Relaxed structures: InO

In InO, a fraction x of the In atoms was replaced by Al. Every composition used one cell of 8 atoms with 4 of these sites, and the atoms and the lattice relaxed.

InO (I4/mmm), relaxed in HSE06 (our DFT code):
{"group": "I4/mmm", "cell": {"a": 3.913, "c": 9.488}, "sites": [["In", "4e", 0, 0, 0.1462], ["O", "4d", 0, 0.5, 0.25]]}

InO (I4/mmm), relaxed in PBEsol+D3(BJ)-ATM (our DFT code):
{"group": "I4/mmm", "cell": {"a": 3.89, "c": 9.429}, "sites": [["In", "4e", 0, 0, 0.1446], ["O", "4d", 0, 0.5, 0.25]]}

InO (started in I4/mmm), relaxed in OFR2 (VASP):
{"group": "Fmmm", "cell": {"a": 5.529, "b": 5.53, "c": 9.491}, "sites": [["In", "8i", 0, 0, 0.145], ["O", "8f", 0.25, 0.25, 0.25]]}

InO (I4/mmm), relaxed in SCAN (VASP):
{"group": "I4/mmm", "cell": {"a": 3.908, "c": 9.461}, "sites": [["In", "4e", 0, 0, 0.1446], ["O", "4d", 0, 0.5, 0.25]]}

InO (I4/mmm), relaxed in HISS (our DFT code):
{"group": "I4/mmm", "cell": {"a": 3.884, "c": 9.429}, "sites": [["In", "4e", 0, 0, 0.1462], ["O", "4d", 0, 0.5, 0.25]]}

InO (I4/mmm), relaxed in LDA (CP2K):
{"group": "I4/mmm", "cell": {"a": 3.885, "c": 9.436}, "sites": [["In", "4e", 0, 0, 0.1442], ["O", "4d", 0, 0.5, 0.25]]}

AlIn3O4 (Amm2), relaxed in HSE06 (our DFT code):
{"group": "Amm2", "cell": {"a": 5.359, "b": 5.353, "c": 9.319}, "sites": [["Al", "2b", 0.5, 0, 0.3198], ["In", "2a", 0, 0, 0.1508], ["In", "2a", 0, 0, 0.8619], ["In", "2b", 0.5, 0, 0.6271], ["O", "8f", 0.2632, 0.2398, 0.2601]]}

AlIn3O4 (Amm2), relaxed in PBEsol+D3(BJ)-ATM (our DFT code):
{"group": "Amm2", "cell": {"a": 5.341, "b": 5.33, "c": 9.234}, "sites": [["Al", "2b", 0.5, 0, 0.6785], ["In", "2a", 0, 0, 0.1373], ["In", "2a", 0, 0, 0.8504], ["In", "2b", 0.5, 0, 0.375], ["O", "8f", 0.2633, 0.2407, 0.7397]]}

AlIn3O4 (Amm2), relaxed in HISS (our DFT code):
{"group": "Amm2", "cell": {"a": 5.324, "b": 5.318, "c": 9.272}, "sites": [["Al", "2b", 0.5, 0, 0.3204], ["In", "2a", 0, 0, 0.1505], ["In", "2a", 0, 0, 0.8617], ["In", "2b", 0.5, 0, 0.6281], ["O", "8f", 0.2627, 0.24, 0.2598]]}

AlInO2 (I4mm), relaxed in HSE06 (our DFT code):
{"group": "I4mm", "cell": {"a": 3.632, "c": 9.086}, "sites": [["Al", "2a", 0, 0, 0.8311], ["In", "2a", 0, 0, 0.1295], ["O", "4b", 0, 0.5, 0.2697]]}

AlInO2 (I4mm), relaxed in PBEsol+D3(BJ)-ATM (our DFT code):
{"group": "I4mm", "cell": {"a": 3.623, "c": 9.002}, "sites": [["Al", "2a", 0, 0, 0.8313], ["In", "2a", 0, 0, 0.1277], ["O", "4b", 0, 0.5, 0.2705]]}

AlInO2 (I4mm), relaxed in OFR2 (VASP):
{"group": "I4mm", "cell": {"a": 3.635, "c": 9.059}, "sites": [["Al", "2a", 0, 0, 0.832], ["In", "2a", 0, 0, 0.1282], ["O", "4b", 0, 0.5, 0.2699]]}

AlInO2 (I4mm), relaxed in SCAN (VASP):
{"group": "I4mm", "cell": {"a": 3.625, "c": 9.066}, "sites": [["Al", "2a", 0, 0, 0.8305], ["In", "2a", 0, 0, 0.1277], ["O", "4b", 0, 0.5, 0.2709]]}

AlInO2 (I4mm), relaxed in HISS (our DFT code):
{"group": "I4mm", "cell": {"a": 3.615, "c": 9.047}, "sites": [["Al", "2a", 0, 0, 0.8315], ["In", "2a", 0, 0, 0.1303], ["O", "4b", 0, 0.5, 0.2691]]}

AlInO2 (I4mm), relaxed in LDA (CP2K):
{"group": "I4mm", "cell": {"a": 3.611, "c": 8.994}, "sites": [["Al", "2a", 0, 0, 0.8314], ["In", "2a", 0, 0, 0.1272], ["O", "4b", 0, 0.5, 0.2707]]}

Al3InO4 (Amm2), relaxed in HSE06 (our DFT code):
{"group": "Amm2", "cell": {"a": 5.06, "b": 5.06, "c": 8.729}, "sites": [["Al", "2a", 0, 0, 0.1706], ["Al", "2a", 0, 0, 0.8497], ["Al", "2b", 0.5, 0, 0.3226], ["In", "2b", 0.5, 0, 0.6181], ["O", "8f", 0.2418, 0.2426, 0.2598]]}

Al3InO4 (Amm2), relaxed in PBEsol+D3(BJ)-ATM (our DFT code):
{"group": "Amm2", "cell": {"a": 5.056, "b": 5.052, "c": 8.657}, "sites": [["Al", "2a", 0, 0, 0.1687], ["Al", "2a", 0, 0, 0.8508], ["Al", "2b", 0.5, 0, 0.3225], ["In", "2b", 0.5, 0, 0.6169], ["O", "8f", 0.2416, 0.2432, 0.2603]]}

Al3InO4 (Amm2), relaxed in HISS (our DFT code):
{"group": "Amm2", "cell": {"a": 5.036, "b": 5.037, "c": 8.695}, "sites": [["Al", "2a", 0, 0, 0.1703], ["Al", "2a", 0, 0, 0.8494], ["Al", "2b", 0.5, 0, 0.3233], ["In", "2b", 0.5, 0, 0.6193], ["O", "8f", 0.242, 0.2427, 0.2594]]}

AlO (I4/mmm), relaxed in HSE06 (our DFT code):
{"group": "I4/mmm", "cell": {"a": 3.503, "c": 8.304}, "sites": [["Al", "4e", 0, 0, 0.1564], ["O", "4d", 0, 0.5, 0.25]]}

AlO (I4/mmm), relaxed in PBEsol+D3(BJ)-ATM (our DFT code):
{"group": "I4/mmm", "cell": {"a": 3.502, "c": 8.265}, "sites": [["Al", "4e", 0, 0, 0.1556], ["O", "4d", 0, 0.5, 0.25]]}

AlO (started in I4/mmm), relaxed in OFR2 (VASP):
{"group": "Fmmm", "cell": {"a": 4.964, "b": 4.965, "c": 8.294}, "sites": [["Al", "8i", 0, 0, 0.1554], ["O", "8f", 0.25, 0.25, 0.25]]}

AlO (I4/mmm), relaxed in SCAN (VASP):
{"group": "I4/mmm", "cell": {"a": 3.498, "c": 8.277}, "sites": [["Al", "4e", 0, 0, 0.1565], ["O", "4d", 0, 0.5, 0.25]]}

AlO (I4/mmm), relaxed in HISS (our DFT code):
{"group": "I4/mmm", "cell": {"a": 3.489, "c": 8.278}, "sites": [["Al", "4e", 0, 0, 0.1567], ["O", "4d", 0, 0.5, 0.25]]}
